Relaxed structures from a DFT study of interstitial Zn in MoSe2 (P63/mmc)

They can include metastable forms and reference structures, such as a clean host or a free molecule. Learned potentials proposed many of the starting structures, and made any amorphous part.

A periodic cell (Mo18Se36Zn, charge +2), relaxed in r2SCAN+rVV10:
55
Lattice="9.916 0 0 4.958 8.5875 0 0 0 13.0926" pbc="T T T"
Zn 14.862 8.579 0
Se 1.644 0.957 1.706
Se 4.961 0.962 1.664
Se 8.271 0.967 1.702
Se 3.308 3.822 1.664
Se 6.613 3.823 1.664
Se 9.92 3.825 1.674
Se 4.965 6.683 1.705
Se 8.267 6.685 1.673
Se 11.573 6.686 1.671
Mo 3.318 1.917 3.321
Mo 6.59 1.915 3.326
Mo 4.951 4.752 3.326
Mo 8.257 4.771 3.329
Mo 11.573 4.771 3.328
Mo 9.915 7.64 3.326
Mo 13.209 7.63 3.346
Mo 9.912 1.924 3.352
Mo 6.619 7.626 3.351
Se 1.668 0.966 4.992
Se 4.958 0.965 4.989
Se 8.252 0.965 4.994
Se 3.312 3.816 4.989
Se 6.608 3.819 4.989
Se 9.919 3.834 4.994
Se 4.958 6.668 4.993
Se 8.277 6.68 4.993
Se 11.564 6.682 4.992
Se 3.311 1.907 8.095
Se 6.597 1.909 8.092
Se 9.916 1.918 8.093
Se 4.954 4.755 8.093
Se 8.266 4.769 8.097
Se 11.561 4.769 8.097
Se 6.622 7.622 8.093
Se 9.915 7.622 8.097
Se 13.207 7.621 8.095
Mo 1.665 0.958 9.74
Mo 8.254 0.963 9.735
Mo 4.964 6.665 9.736
Mo 4.96 0.948 9.76
Mo 3.301 3.817 9.759
Mo 6.617 3.818 9.756
Mo 9.922 3.834 9.761
Mo 8.283 6.673 9.76
Mo 11.555 6.669 9.764
Se 3.302 1.902 11.414
Se 6.607 1.904 11.413
Se 9.911 1.901 11.381
Se 4.955 4.762 11.412
Se 8.26 4.764 11.422
Se 11.565 4.764 11.422
Se 6.605 7.625 11.384
Se 9.913 7.625 11.421
Se 13.226 7.633 11.377

A periodic cell (Mo18Se36Zn), relaxed in r2SCAN+rVV10:
55
Lattice="9.916 0 0 4.958 8.5875 0 0 0 13.0926" pbc="T T T"
Zn 14.869 8.585 -0.001
Se 1.684 0.976 1.707
Se 4.964 0.968 1.687
Se 8.242 0.969 1.706
Se 3.321 3.82 1.689
Se 6.598 3.815 1.694
Se 9.916 3.823 1.677
Se 4.954 6.664 1.7
Se 8.263 6.682 1.678
Se 11.566 6.682 1.683
Mo 9.916 1.915 3.346
Mo 8.257 4.769 3.338
Mo 11.571 4.762 3.337
Mo 6.614 7.636 3.346
Mo 9.907 7.641 3.339
Mo 3.33 1.924 3.371
Mo 6.593 1.92 3.375
Mo 4.958 4.758 3.379
Mo 13.214 7.635 3.351
Se 4.962 0.947 5.022
Se 1.658 0.964 5.002
Se 8.267 0.963 5.008
Se 3.304 3.827 5.024
Se 6.614 3.824 5.022
Se 9.916 3.826 4.994
Se 4.962 6.689 5.008
Se 8.267 6.678 4.997
Se 11.559 6.676 4.995
Se 3.315 1.912 8.091
Se 6.607 1.909 8.087
Se 9.912 1.899 8.078
Se 4.957 4.762 8.092
Se 8.259 4.763 8.064
Se 11.57 4.76 8.062
Se 6.605 7.625 8.08
Se 9.912 7.641 8.064
Se 13.215 7.624 8.084
Mo 4.968 0.947 9.746
Mo 1.66 0.953 9.735
Mo 8.26 0.952 9.74
Mo 3.302 3.826 9.749
Mo 6.617 3.819 9.748
Mo 9.916 3.83 9.707
Mo 4.957 6.672 9.741
Mo 8.281 6.667 9.711
Mo 11.543 6.663 9.715
Se 3.308 1.906 11.403
Se 6.611 1.906 11.408
Se 9.92 1.923 11.386
Se 4.958 4.764 11.409
Se 8.275 4.772 11.392
Se 11.552 4.768 11.397
Se 6.632 7.62 11.38
Se 9.91 7.619 11.399
Se 13.189 7.612 11.378

A periodic cell (Mo18Se36Zn, charge +1, atomic moments summing to 0.9 μB), relaxed in r2SCAN+rVV10:
55
Lattice="9.916 0 0 4.958 8.5875 0 0 0 13.0926" pbc="T T T"
Se 1.666 0.967 1.708
Se 4.962 0.965 1.678
Se 8.256 0.966 1.707
Se 3.314 3.822 1.679
Se 6.606 3.82 1.681
Se 9.917 3.824 1.678
Se 4.959 6.675 1.704
Se 8.265 6.683 1.679
Se 11.569 6.684 1.68
Mo 3.323 1.92 3.349
Mo 9.914 1.918 3.349
Mo 8.256 4.769 3.336
Mo 11.57 4.767 3.334
Mo 6.616 7.631 3.35
Mo 9.91 7.64 3.335
Mo 6.591 1.917 3.353
Mo 4.955 4.755 3.355
Mo 13.211 7.632 3.35
Se 1.664 0.965 5
Se 4.961 0.955 5.007
Se 8.26 0.964 5.003
Se 3.307 3.823 5.008
Se 6.612 3.821 5.008
Se 9.918 3.829 4.996
Se 4.961 6.679 5.003
Se 8.272 6.679 4.997
Se 11.562 6.679 4.995
Se 3.312 1.909 8.091
Se 6.602 1.908 8.089
Se 9.913 1.909 8.083
Se 4.955 4.758 8.09
Se 8.262 4.766 8.079
Se 11.566 4.764 8.078
Se 6.614 7.624 8.083
Se 9.913 7.632 8.079
Se 13.21 7.622 8.087
Mo 1.663 0.956 9.735
Mo 8.258 0.957 9.736
Mo 9.919 3.832 9.732
Mo 4.96 6.67 9.737
Mo 8.282 6.67 9.733
Mo 11.55 6.667 9.737
Mo 4.964 0.948 9.751
Mo 3.304 3.821 9.752
Mo 6.617 3.818 9.751
Se 3.304 1.903 11.406
Se 6.609 1.904 11.408
Se 9.915 1.912 11.382
Se 4.957 4.763 11.408
Se 8.267 4.768 11.405
Se 11.559 4.766 11.407
Se 6.618 7.622 11.38
Se 9.911 7.622 11.408
Se 13.207 7.622 11.377
Zn 14.867 8.583 13.09

A periodic cell (Mo38Se76Zn, charge +2), relaxed in r2SCAN+rVV10:
115
Lattice="-11.5687 -8.5875 0 -13.2214 5.725 0 -6.6107 0 -13.0926" pbc="T T T"
Zn -6.616 -0.004 -13.091
Se -24.8 -4.761 -11.456
Se -21.496 -4.757 -11.454
Se -14.859 -4.756 -11.453
Se -26.428 -1.9 -11.454
Se -23.137 -1.905 -11.46
Se -19.832 -1.916 -11.456
Se -16.522 -1.915 -11.457
Se -13.215 -1.895 -11.457
Se -21.487 0.942 -11.454
Se -18.176 0.938 -11.454
Se -24.78 0.964 -11.456
Se -14.886 0.96 -11.456
Se -11.588 0.965 -11.454
Se -16.518 -7.625 -11.408
Se -18.177 -4.771 -11.448
Se -9.913 -1.902 -11.448
Se -8.27 0.962 -11.408
Se -19.832 3.81 -11.408
Se -16.531 3.821 -11.448
Mo -18.178 -6.66 -9.761
Mo -14.843 -6.658 -9.787
Mo -26.448 -3.807 -9.791
Mo -23.143 -3.807 -9.797
Mo -19.833 -3.82 -9.792
Mo -16.521 -3.819 -9.791
Mo -13.213 -3.803 -9.797
Mo -21.486 -0.958 -9.797
Mo -18.176 -0.962 -9.797
Mo -14.874 -0.95 -9.799
Mo -8.276 -0.958 -9.761
Mo -24.782 -0.948 -9.797
Mo -11.565 -0.942 -9.792
Mo -23.129 1.914 -9.792
Mo -19.832 1.877 -9.787
Mo -16.536 1.911 -9.791
Mo -13.233 1.916 -9.796
Mo -9.946 1.929 -9.788
Mo -18.167 4.767 -9.761
Se -16.508 -7.619 -8.122
Se -21.496 -4.761 -8.13
Se -18.177 -4.756 -8.12
Se -14.858 -4.759 -8.13
Se -11.563 -4.763 -8.137
Se -26.43 -1.897 -8.129
Se -23.137 -1.904 -8.134
Se -19.832 -1.91 -8.136
Se -16.521 -1.909 -8.136
Se -13.22 -1.897 -8.137
Se -9.926 -1.908 -8.121
Se -21.484 0.944 -8.13
Se -18.18 0.94 -8.129
Se -14.88 0.955 -8.137
Se -11.583 0.967 -8.13
Se -8.282 0.968 -8.123
Se -19.832 3.798 -8.122
Se -16.519 3.813 -8.121
Se -13.225 3.824 -8.135
Se -18.175 -6.687 -4.957
Se -14.882 -6.675 -4.971
Se -11.568 -6.66 -4.971
Se -23.119 -3.83 -4.97
Se -19.818 -3.829 -4.962
Se -16.52 -3.817 -4.955
Se -13.221 -3.802 -4.963
Se -9.917 -3.806 -4.962
Se -21.474 -0.953 -4.971
Se -18.18 -0.965 -4.955
Se -14.88 -0.954 -4.955
Se -11.569 -0.952 -4.956
Se -8.264 -0.958 -4.958
Se -4.971 -0.965 -4.963
Se -19.838 1.901 -4.955
Se -16.543 1.896 -4.962
Se -13.224 1.894 -4.972
Se -9.905 1.899 -4.962
Se -14.893 4.757 -4.969
Mo -13.233 -7.628 -3.331
Mo -21.455 -4.792 -3.305
Mo -18.168 -4.778 -3.296
Mo -14.865 -4.773 -3.301
Mo -8.272 -4.776 -3.3
Mo -11.569 -4.739 -3.306
Mo -23.125 -1.904 -3.331
Mo -19.835 -1.921 -3.3
Mo -16.527 -1.912 -3.294
Mo -13.225 -1.9 -3.295
Mo -9.915 -1.904 -3.295
Mo -6.619 -1.915 -3.295
Mo -18.188 0.941 -3.295
Mo -8.258 0.945 -3.295
Mo -4.952 0.945 -3.301
Mo -14.88 0.957 -3.301
Mo -11.567 0.958 -3.3
Mo -16.558 3.796 -3.305
Mo -13.221 3.798 -3.331
Se -11.567 -6.672 -1.683
Se -23.13 -3.823 -1.684
Se -14.881 4.763 -1.685
Se -14.87 -6.683 -1.644
Se -19.813 -3.827 -1.638
Se -16.515 -3.822 -1.636
Se -13.225 -3.801 -1.638
Se -9.914 -3.804 -1.638
Se -6.621 -3.826 -1.636
Se -21.487 -0.96 -1.644
Se -18.186 -0.967 -1.635
Se -8.264 -0.957 -1.632
Se -4.973 -0.962 -1.638
Se -14.879 -0.947 -1.635
Se -11.569 -0.946 -1.636
Se -16.542 1.894 -1.639
Se -13.224 1.909 -1.644
Se -9.905 1.895 -1.638
Se -6.601 1.899 -1.636

A periodic cell (Mo38Se76Zn), relaxed in r2SCAN+rVV10:
115
Lattice="-11.5687 -8.5875 0 -13.2214 5.725 0 -6.6107 0 -13.0926" pbc="T T T"
Se -23.136 -1.903 -11.453
Se -16.523 -1.91 -11.453
Se -13.214 -1.897 -11.453
Se -14.88 0.963 -11.453
Se -16.503 -7.616 -11.408
Se -24.794 -4.76 -11.447
Se -21.491 -4.766 -11.44
Se -18.177 -4.77 -11.439
Se -14.862 -4.766 -11.443
Se -26.437 -1.895 -11.44
Se -19.831 -1.911 -11.447
Se -9.91 -1.899 -11.439
Se -24.781 0.963 -11.446
Se -21.478 0.954 -11.441
Se -18.183 0.953 -11.443
Se -11.57 0.97 -11.443
Se -8.283 0.973 -11.407
Se -19.83 3.798 -11.406
Se -16.529 3.825 -11.439
Mo -18.177 -6.668 -9.762
Mo -14.844 -6.656 -9.751
Mo -26.444 -3.805 -9.783
Mo -23.14 -3.805 -9.786
Mo -19.833 -3.816 -9.783
Mo -16.518 -3.814 -9.786
Mo -13.215 -3.804 -9.789
Mo -21.485 -0.955 -9.788
Mo -18.173 -0.956 -9.789
Mo -8.266 -0.95 -9.762
Mo -24.781 -0.947 -9.786
Mo -14.872 -0.948 -9.795
Mo -11.567 -0.941 -9.786
Mo -23.129 1.914 -9.783
Mo -16.531 1.91 -9.785
Mo -13.228 1.914 -9.79
Mo -18.173 4.773 -9.762
Mo -19.83 1.881 -9.749
Mo -9.943 1.93 -9.749
Se -16.514 -7.621 -8.106
Se -18.174 -4.755 -8.118
Se -11.565 -4.761 -8.129
Se -21.493 -4.749 -8.112
Se -14.861 -4.747 -8.115
Se -26.422 -1.901 -8.113
Se -23.134 -1.902 -8.126
Se -19.828 -1.906 -8.13
Se -16.519 -1.905 -8.132
Se -13.22 -1.896 -8.132
Se -9.924 -1.905 -8.118
Se -21.492 0.942 -8.113
Se -18.168 0.94 -8.114
Se -14.877 0.956 -8.132
Se -11.589 0.961 -8.115
Se -8.271 0.966 -8.105
Se -19.831 3.81 -8.105
Se -16.517 3.815 -8.117
Se -13.224 3.822 -8.13
Se -18.177 -6.685 -4.963
Se -14.883 -6.677 -4.976
Se -11.57 -6.672 -4.987
Se -23.13 -3.829 -4.987
Se -19.811 -3.823 -4.978
Se -16.524 -3.819 -4.96
Se -13.233 -3.803 -4.979
Se -9.909 -3.805 -4.98
Se -21.476 -0.957 -4.975
Se -18.18 -0.967 -4.96
Se -14.881 -0.958 -4.961
Se -11.573 -0.957 -4.963
Se -8.266 -0.96 -4.967
Se -4.979 -0.961 -4.98
Se -19.836 1.899 -4.964
Se -16.54 1.884 -4.978
Se -13.226 1.893 -4.975
Se -9.908 1.886 -4.98
Se -14.887 4.759 -4.987
Mo -13.228 -7.636 -3.331
Mo -21.458 -4.792 -3.344
Mo -18.173 -4.777 -3.303
Mo -14.869 -4.773 -3.308
Mo -8.271 -4.776 -3.31
Mo -11.57 -4.743 -3.343
Mo -23.134 -1.912 -3.331
Mo -19.834 -1.922 -3.307
Mo -16.528 -1.914 -3.297
Mo -13.227 -1.907 -3.304
Mo -9.915 -1.907 -3.305
Mo -6.62 -1.915 -3.307
Mo -18.185 0.941 -3.304
Mo -8.261 0.943 -3.307
Mo -4.957 0.943 -3.31
Mo -14.882 0.952 -3.307
Mo -11.567 0.954 -3.31
Mo -16.557 3.794 -3.342
Mo -13.224 3.805 -3.33
Se -14.872 -6.687 -1.654
Se -11.57 -6.66 -1.686
Se -23.118 -3.835 -1.686
Se -9.923 -3.816 -1.652
Se -21.49 -0.963 -1.654
Se -4.963 -0.968 -1.653
Se -13.223 1.907 -1.653
Se -9.91 1.904 -1.653
Se -14.897 4.753 -1.685
Se -19.831 -3.832 -1.649
Se -16.521 -3.825 -1.64
Se -13.217 -3.815 -1.65
Se -6.619 -3.825 -1.647
Se -18.187 -0.965 -1.64
Se -14.878 -0.952 -1.64
Se -11.57 -0.952 -1.646
Se -8.265 -0.96 -1.64
Se -16.538 1.904 -1.65
Se -6.606 1.898 -1.646
Zn -0.001 -0.001 0

A periodic cell (Mo38Se76Zn, charge +1, atomic moments summing to 0.9 μB), relaxed in r2SCAN+rVV10:
115
Lattice="-11.5687 -8.5875 0 -13.2214 5.725 0 -6.6107 0 -13.0926" pbc="T T T"
Se -23.136 -1.904 -11.455
Se -19.831 -1.913 -11.45
Se -16.522 -1.913 -11.455
Se -13.215 -1.897 -11.455
Se -24.782 0.962 -11.451
Se -14.882 0.961 -11.454
Se -16.508 -7.618 -11.408
Se -24.796 -4.761 -11.45
Se -21.493 -4.762 -11.445
Se -18.178 -4.77 -11.443
Se -14.861 -4.762 -11.448
Se -26.433 -1.897 -11.445
Se -9.913 -1.901 -11.444
Se -21.483 0.947 -11.446
Se -18.18 0.945 -11.447
Se -11.578 0.967 -11.447
Se -8.279 0.969 -11.406
Se -19.832 3.801 -11.406
Se -16.529 3.822 -11.444
Mo -18.178 -6.664 -9.762
Mo -14.842 -6.656 -9.764
Mo -26.446 -3.807 -9.786
Mo -23.14 -3.806 -9.79
Mo -19.833 -3.818 -9.786
Mo -16.519 -3.817 -9.789
Mo -13.215 -3.804 -9.792
Mo -21.486 -0.956 -9.791
Mo -18.174 -0.958 -9.792
Mo -8.272 -0.955 -9.761
Mo -24.782 -0.948 -9.79
Mo -14.873 -0.949 -9.797
Mo -11.566 -0.942 -9.789
Mo -23.13 1.914 -9.787
Mo -19.83 1.877 -9.765
Mo -16.533 1.911 -9.788
Mo -13.229 1.915 -9.792
Mo -9.945 1.93 -9.764
Mo -18.17 4.769 -9.762
Se -16.511 -7.621 -8.114
Se -21.494 -4.754 -8.119
Se -18.175 -4.756 -8.119
Se -14.859 -4.752 -8.12
Se -11.564 -4.762 -8.132
Se -26.425 -1.9 -8.119
Se -23.136 -1.904 -8.129
Se -19.829 -1.908 -8.133
Se -16.52 -1.907 -8.134
Se -13.22 -1.897 -8.134
Se -9.926 -1.907 -8.12
Se -21.489 0.943 -8.121
Se -18.173 0.939 -8.12
Se -14.878 0.956 -8.135
Se -11.587 0.963 -8.12
Se -8.276 0.967 -8.113
Se -19.832 3.804 -8.113
Se -16.519 3.814 -8.119
Se -13.225 3.823 -8.133
Se -18.176 -6.685 -4.96
Se -14.882 -6.676 -4.974
Se -11.568 -6.666 -4.98
Se -23.124 -3.829 -4.98
Se -19.814 -3.825 -4.973
Se -16.522 -3.818 -4.958
Se -13.228 -3.802 -4.972
Se -9.911 -3.805 -4.972
Se -21.475 -0.956 -4.973
Se -18.18 -0.966 -4.959
Se -14.881 -0.955 -4.959
Se -11.571 -0.955 -4.96
Se -8.265 -0.959 -4.964
Se -4.976 -0.962 -4.974
Se -19.837 1.9 -4.961
Se -16.541 1.889 -4.973
Se -13.225 1.894 -4.974
Se -9.907 1.892 -4.974
Se -14.889 4.759 -4.979
Mo -13.23 -7.631 -3.331
Mo -21.456 -4.793 -3.328
Mo -18.171 -4.777 -3.301
Mo -14.868 -4.773 -3.305
Mo -8.27 -4.776 -3.306
Mo -11.57 -4.74 -3.328
Mo -23.129 -1.908 -3.332
Mo -19.834 -1.921 -3.304
Mo -16.528 -1.913 -3.296
Mo -13.227 -1.904 -3.301
Mo -9.915 -1.906 -3.302
Mo -6.619 -1.914 -3.303
Mo -18.186 0.942 -3.301
Mo -8.26 0.944 -3.303
Mo -4.955 0.945 -3.306
Mo -14.882 0.955 -3.304
Mo -11.568 0.955 -3.307
Mo -16.559 3.794 -3.329
Mo -13.222 3.801 -3.331
Se -11.568 -6.663 -1.686
Se -23.121 -3.831 -1.687
Se -14.893 4.756 -1.686
Se -14.871 -6.685 -1.649
Se -19.822 -3.829 -1.646
Se -16.518 -3.823 -1.639
Se -13.221 -3.808 -1.646
Se -9.918 -3.81 -1.647
Se -6.619 -3.825 -1.642
Se -21.487 -0.961 -1.649
Se -18.186 -0.965 -1.638
Se -8.264 -0.959 -1.638
Se -4.967 -0.965 -1.648
Se -14.878 -0.949 -1.638
Se -11.57 -0.949 -1.643
Se -16.54 1.899 -1.645
Se -13.223 1.908 -1.65
Se -9.907 1.9 -1.648
Se -6.604 1.899 -1.643
Zn -0.003 -0.002 0

A periodic cell (Mo18Se36Zn, charge +2), relaxed in r2SCAN+rVV10:
55
Lattice="9.916 0 0 4.958 8.5875 0 0 0 13.0926" pbc="T T T"
Zn 3.295 1.91 0.45
Se 1.531 0.885 1.685
Se 5.082 0.886 1.677
Se 8.264 0.963 1.688
Se 6.625 3.826 1.675
Se 9.906 3.825 1.672
Se 3.308 3.963 1.676
Se 4.964 6.678 1.687
Se 8.265 6.668 1.671
Se 11.566 6.679 1.681
Mo 3.303 1.906 3.296
Mo 6.624 1.929 3.347
Mo 9.895 1.928 3.349
Mo 4.984 4.772 3.346
Mo 8.263 4.77 3.334
Mo 11.539 4.774 3.344
Mo 6.617 7.604 3.348
Mo 9.905 7.606 3.343
Mo 13.216 7.629 3.343
Se 1.67 0.964 4.972
Se 4.943 0.963 4.969
Se 8.261 0.955 5.005
Se 3.305 3.8 4.969
Se 6.622 3.823 5.01
Se 9.911 3.822 5.01
Se 4.959 6.677 5.006
Se 8.266 6.673 5.01
Se 11.566 6.677 5.006
Se 3.306 1.908 8.12
Se 6.626 1.911 8.099
Se 9.899 1.908 8.099
Se 4.969 4.781 8.098
Se 8.264 4.771 8.126
Se 11.557 4.782 8.097
Se 6.603 7.617 8.099
Se 9.921 7.617 8.098
Se 13.219 7.63 8.124
Mo 1.607 0.928 9.742
Mo 5.012 0.925 9.744
Mo 3.307 3.878 9.743
Mo 8.266 0.963 9.773
Mo 6.606 3.814 9.768
Mo 9.93 3.813 9.768
Mo 4.967 6.676 9.773
Mo 8.267 6.694 9.769
Mo 11.563 6.676 9.771
Se 3.306 1.907 11.254
Se 6.615 1.904 11.427
Se 9.912 1.902 11.426
Se 4.958 4.774 11.428
Se 8.264 4.77 11.422
Se 11.565 4.776 11.431
Se 6.604 7.629 11.427
Se 9.921 7.625 11.431
Se 13.218 7.629 11.428

A periodic cell (Mo18Se36Zn, charge +2), relaxed in r2SCAN+rVV10:
55
Lattice="9.916 0 0 4.958 8.5875 0 0 0 13.0926" pbc="T T T"
Se 1.68 0.89 1.505
Se 4.964 0.89 1.502
Se 8.281 0.867 1.536
Se 3.322 3.737 1.502
Se 6.626 3.742 1.509
Se 9.931 3.744 1.509
Se 4.972 6.609 1.54
Se 8.276 6.61 1.508
Se 11.598 6.615 1.535
Mo 3.319 1.837 3.182
Mo 6.597 1.836 3.165
Mo 9.956 1.836 3.167
Mo 4.965 4.667 3.171
Mo 8.276 4.694 3.173
Mo 11.591 4.668 3.164
Mo 6.642 7.581 3.17
Mo 9.909 7.582 3.163
Mo 13.242 7.552 3.204
Se 1.68 0.892 4.841
Se 4.965 0.89 4.841
Se 8.279 1.01 4.82
Se 3.321 3.734 4.844
Se 6.628 3.735 4.833
Se 9.939 3.741 4.829
Se 5.109 6.526 4.849
Se 11.469 6.547 4.814
Se 8.284 6.615 4.828
Zn 13.232 7.549 6.066
Se 6.625 1.9 8.149
Se 3.323 1.893 8.158
Se 9.933 1.897 8.152
Se 4.978 4.753 8.152
Se 8.277 4.753 8.151
Se 11.581 4.755 8.154
Se 6.627 7.613 8.154
Se 9.93 7.612 8.154
Se 13.233 7.623 8.339
Mo 1.664 0.937 9.81
Mo 4.99 0.935 9.811
Mo 8.282 1.006 9.842
Mo 3.326 3.817 9.813
Mo 6.621 3.8 9.808
Mo 9.944 3.799 9.806
Mo 5.027 6.636 9.844
Mo 11.538 6.637 9.845
Mo 8.282 6.673 9.806
Se 3.325 1.891 11.453
Se 6.614 1.906 11.484
Se 9.948 1.905 11.484
Se 4.981 4.737 11.487
Se 11.578 4.736 11.485
Se 8.278 4.752 11.455
Se 6.645 7.62 11.483
Se 9.913 7.618 11.483
Se 13.238 7.62 11.47

A periodic cell (Mo18Se36Zn, charge +2), relaxed in HSE06:
55
Lattice="9.916 0 0 4.958 8.5875 0 0 0 13.0926" pbc="T T T"
Zn 14.862 8.579 0
Se 1.643 0.956 1.728
Se 4.96 0.961 1.686
Se 8.27 0.966 1.724
Se 3.307 3.821 1.686
Se 6.612 3.822 1.685
Se 9.918 3.824 1.696
Se 4.963 6.683 1.726
Se 8.265 6.684 1.694
Se 11.571 6.685 1.693
Mo 3.318 1.917 3.321
Mo 6.59 1.915 3.326
Mo 4.951 4.752 3.326
Mo 8.257 4.771 3.329
Mo 11.573 4.772 3.328
Mo 9.915 7.64 3.326
Mo 13.209 7.63 3.346
Mo 9.912 1.924 3.352
Mo 6.619 7.627 3.351
Se 1.667 0.965 4.971
Se 4.957 0.964 4.967
Se 8.25 0.964 4.972
Se 3.31 3.815 4.968
Se 6.607 3.818 4.968
Se 9.918 3.833 4.972
Se 4.957 6.668 4.971
Se 8.276 6.679 4.971
Se 11.563 6.681 4.97
Se 3.312 1.908 8.117
Se 6.598 1.91 8.114
Se 9.917 1.919 8.114
Se 4.955 4.756 8.115
Se 8.268 4.77 8.118
Se 11.562 4.77 8.118
Se 6.623 7.623 8.114
Se 9.916 7.623 8.118
Se 13.208 7.622 8.117
Mo 1.665 0.958 9.74
Mo 8.254 0.963 9.735
Mo 4.964 6.665 9.736
Mo 4.96 0.948 9.76
Mo 3.301 3.817 9.759
Mo 6.616 3.817 9.756
Mo 9.922 3.833 9.761
Mo 8.283 6.673 9.76
Mo 11.554 6.669 9.764
Se 3.304 1.903 11.392
Se 6.609 1.905 11.391
Se 9.913 1.902 11.36
Se 4.956 4.763 11.391
Se 8.261 4.765 11.4
Se 11.566 4.765 11.4
Se 6.606 7.626 11.363
Se 9.914 7.626 11.399
Se 13.227 7.634 11.355

A periodic cell (Mo18Se36Zn, charge +1, net moment 1 μB), relaxed in HSE06:
55
Lattice="9.916 0 0 4.958 8.5875 0 0 0 13.0926" pbc="T T T"
Se 1.665 0.966 1.73
Se 4.961 0.964 1.7
Se 8.255 0.965 1.728
Se 3.313 3.821 1.701
Se 6.605 3.819 1.703
Se 9.916 3.823 1.7
Se 4.958 6.674 1.725
Se 8.264 6.683 1.7
Se 11.568 6.683 1.702
Mo 3.323 1.92 3.349
Mo 9.914 1.918 3.349
Mo 8.256 4.769 3.336
Mo 11.57 4.767 3.334
Mo 6.616 7.632 3.35
Mo 9.911 7.64 3.335
Mo 6.592 1.917 3.353
Mo 4.955 4.755 3.355
Mo 13.211 7.632 3.35
Se 1.662 0.964 4.978
Se 4.959 0.954 4.986
Se 8.259 0.963 4.981
Se 3.306 3.822 4.987
Se 6.61 3.821 4.986
Se 9.917 3.828 4.974
Se 4.959 6.678 4.981
Se 8.271 6.679 4.975
Se 11.561 6.678 4.974
Se 3.313 1.91 8.112
Se 6.603 1.909 8.11
Se 9.915 1.91 8.105
Se 4.957 4.759 8.112
Se 8.263 4.767 8.1
Se 11.567 4.765 8.099
Se 6.615 7.625 8.105
Se 9.914 7.633 8.1
Se 13.211 7.623 8.108
Mo 1.662 0.956 9.735
Mo 8.258 0.957 9.736
Mo 9.919 3.832 9.732
Mo 4.96 6.669 9.737
Mo 8.282 6.67 9.733
Mo 11.55 6.667 9.737
Mo 4.964 0.948 9.751
Mo 3.303 3.821 9.752
Mo 6.617 3.818 9.751
Se 3.306 1.904 11.384
Se 6.61 1.905 11.386
Se 9.917 1.913 11.361
Se 4.958 4.765 11.386
Se 8.268 4.769 11.383
Se 11.561 4.767 11.386
Se 6.619 7.623 11.358
Se 9.912 7.623 11.386
Se 13.209 7.622 11.355
Zn 14.867 8.583 13.09

A periodic cell (Mo18Se36Zn), relaxed in HSE06:
55
Lattice="9.916 0 0 4.958 8.5875 0 0 0 13.0926" pbc="T T T"
Zn 14.869 8.585 -0.001
Se 1.683 0.975 1.729
Se 4.962 0.967 1.708
Se 8.241 0.968 1.728
Se 3.32 3.819 1.71
Se 6.597 3.814 1.716
Se 9.915 3.822 1.699
Se 4.953 6.663 1.722
Se 8.261 6.681 1.699
Se 11.565 6.681 1.704
Mo 9.916 1.915 3.346
Mo 8.257 4.769 3.338
Mo 11.571 4.762 3.337
Mo 6.614 7.636 3.346
Mo 9.907 7.641 3.339
Mo 3.331 1.924 3.371
Mo 6.593 1.921 3.375
Mo 4.958 4.758 3.379
Mo 13.214 7.635 3.351
Se 4.96 0.946 5
Se 1.657 0.963 4.98
Se 8.266 0.962 4.987
Se 3.302 3.826 5.003
Se 6.613 3.823 5
Se 9.915 3.825 4.973
Se 4.961 6.688 4.986
Se 8.266 6.677 4.975
Se 11.558 6.675 4.973
Se 3.316 1.913 8.113
Se 6.609 1.91 8.109
Se 9.913 1.899 8.099
Se 4.958 4.763 8.114
Se 8.261 4.764 8.086
Se 11.571 4.761 8.083
Se 6.606 7.626 8.101
Se 9.913 7.641 8.085
Se 13.217 7.625 8.106
Mo 4.968 0.947 9.746
Mo 1.66 0.953 9.735
Mo 8.26 0.952 9.74
Mo 3.302 3.826 9.749
Mo 6.617 3.818 9.748
Mo 9.916 3.829 9.707
Mo 4.957 6.672 9.741
Mo 8.281 6.667 9.711
Mo 11.543 6.663 9.715
Se 3.309 1.907 11.382
Se 6.612 1.907 11.386
Se 9.922 1.924 11.365
Se 4.959 4.765 11.388
Se 8.277 4.773 11.371
Se 11.554 4.769 11.376
Se 6.633 7.621 11.358
Se 9.911 7.62 11.377
Se 13.19 7.613 11.357

A periodic cell (Mo18Se36Zn, charge +2), relaxed in DD-RSH-CAM:
55
Lattice="9.916 0 0 4.958 8.5875 0 0 0 13.0926" pbc="T T T"
Zn 14.862 8.579 0
Se 1.643 0.956 1.727
Se 4.96 0.961 1.685
Se 8.27 0.966 1.723
Se 3.307 3.822 1.685
Se 6.612 3.822 1.685
Se 9.919 3.824 1.695
Se 4.964 6.683 1.726
Se 8.265 6.684 1.693
Se 11.572 6.686 1.692
Mo 3.318 1.917 3.321
Mo 6.59 1.915 3.326
Mo 4.951 4.752 3.326
Mo 8.257 4.771 3.329
Mo 11.573 4.771 3.328
Mo 9.915 7.64 3.326
Mo 13.209 7.63 3.346
Mo 9.912 1.923 3.352
Mo 6.619 7.626 3.351
Se 1.667 0.965 4.971
Se 4.957 0.964 4.968
Se 8.251 0.965 4.973
Se 3.31 3.816 4.968
Se 6.607 3.818 4.968
Se 9.918 3.833 4.973
Se 4.957 6.668 4.972
Se 8.276 6.679 4.972
Se 11.563 6.681 4.971
Se 3.312 1.907 8.116
Se 6.598 1.909 8.113
Se 9.917 1.919 8.114
Se 4.955 4.756 8.114
Se 8.267 4.77 8.118
Se 11.562 4.77 8.118
Se 6.623 7.623 8.114
Se 9.916 7.623 8.117
Se 13.208 7.622 8.116
Mo 1.665 0.958 9.74
Mo 8.254 0.963 9.735
Mo 4.964 6.665 9.736
Mo 4.96 0.948 9.76
Mo 3.301 3.817 9.759
Mo 6.617 3.818 9.756
Mo 9.922 3.833 9.761
Mo 8.283 6.673 9.76
Mo 11.555 6.669 9.764
Se 3.304 1.903 11.393
Se 6.608 1.905 11.392
Se 9.912 1.902 11.361
Se 4.956 4.763 11.391
Se 8.261 4.765 11.401
Se 11.566 4.765 11.401
Se 6.606 7.626 11.364
Se 9.914 7.626 11.4
Se 13.227 7.633 11.356
